Crystal record: VFe2Rh (R-3m)

The starting structure is that of VCo2Ni (R-3m), with Co replaced by Fe, and Ni replaced by Rh.

Method
VASP relaxed the atoms and the lattice in PBE, with PBE PAW potentials (V_pv, Fe_pv, Rh_pv), a 520 eV cutoff, Gaussian smearing of 0.1 eV and 6×6×6 k-points along the computed cell's own vectors. The spins are collinear and spin–orbit coupling is left out, so no moment has an orbital part. An atom's moment is the part within a sphere round it, so the atoms' moments needn't add up to the cell's. In a test, such moments on V to Ni lay typically 0.2 to 0.4 μB from measured ordered moments. In a test, a search of spin orders like the one below ended with antiparallel spins for three in four known antiferromagnets, and with parallel ones for seven in eight ferromagnets.

Computing times, on virtual CPUs of a shared server
Method | k-points | Work | Runs | Total CPU time
PBE (VASP) | 6×6×6 | 1 cell of 12 atoms, relaxed | 9 | 12 h
A total includes any relaxation, mostly from another method's geometry, and further runs for band edges, spin states, other properties or references, whose cells and meshes can differ.

The PBE formation energy is against the pure elements, each relaxed by the same method, and has no fitted corrections. In a test on known compounds, such values lay typically 0.05 eV per atom from measured enthalpies, and over 0.18 in one case of ten. It doesn't show whether the crystal is stable against other compounds.

Structure
The crystal is trigonal (R-3m). Its 12-atom cell in JSON:
{"lattice_angstrom": [[2.597, 4.4982, 0.0], [-2.597, 4.4982, 0.0], [0.0, -2.9988, 6.2198]], "species": ["V", "V", "V", "Fe", "Fe", "Fe", "Fe", "Fe", "Fe", "Rh", "Rh", "Rh"], "fractional": [[0.0, 0.0, 0.0], [0.7832, 0.7832, 0.3497], [0.2168, 0.2168, 0.6503], [0.2206, 0.718, 0.6566], [0.718, 0.718, 0.6566], [0.718, 0.2206, 0.6566], [0.7794, 0.282, 0.3434], [0.282, 0.282, 0.3434], [0.282, 0.7794, 0.3434], [0.5, 0.5, 0.0], [0.5, 0.0, 0.0], [0.0, 0.5, 0.0]]}

Spin moments in μB, in the same order of atoms:
PBE: −0.30 −0.59 −0.59 0.97 0.97 0.97 0.97 0.97 0.97 0.05 0.05 0.05

Results
Net spin moment of the 12-atom cell: PBE gives 4.34 μB
Formation energy: PBE gives −0.102 eV/atom
Volume: PBE gives 12.11 Å³ per atom

In PBE the state given has antiparallel spins that don't cancel, and no gap or one of under 0.1 eV. Its spins started with sizes of 2.5 μB on V and 3 μB on Fe. The crystal was first relaxed from a start with parallel spins, and two other patterns of signs were then tried at that geometry. The first state is the one given. The nearest other had antiparallel spins that cancel, and lay 9 meV per atom of Fe or V above it. So small a difference leaves the true order open. The relaxation kept the symmetry of the atoms and their starting spins. Any distortions of under 0.02 Å were then averaged out.